Relaxed structures: In4NP2As

In In4NP2As, every In atom was replaced by Al or Ga. Each began in the structure of In4NP2As, and the atoms and the lattice relaxed within its symmetry.

Al4NP2As (R3m), unstable to distortion according to a learned potential, relaxed in PBEsol (VASP):
{"group": "R3m", "cell": {"a": 3.717, "c": 36.795}, "sites": [["Al", "3a", 0, 0, 0.0046], ["Al", "3a", 0, 0, 0.2447], ["Al", "3a", 0, 0, 0.4897], ["Al", "3a", 0, 0, 0.7587], ["As", "3a", 0, 0, 0.9384], ["N", "3a", 0, 0, 0.4383], ["P", "3a", 0, 0, 0.1808], ["P", "3a", 0, 0, 0.6948]]}

Ga4NP2As (R3m), relaxed in PBEsol (VASP):
{"group": "R3m", "cell": {"a": 3.734, "c": 36.709}, "sites": [["As", "3a", 0, 0, 0.0618], ["Ga", "3a", 0, 0, 0.2422], ["Ga", "3a", 0, 0, 0.5087], ["Ga", "3a", 0, 0, 0.7551], ["Ga", "3a", 0, 0, 0.9955], ["N", "3a", 0, 0, 0.5618], ["P", "3a", 0, 0, 0.3064], ["P", "3a", 0, 0, 0.8185]]}
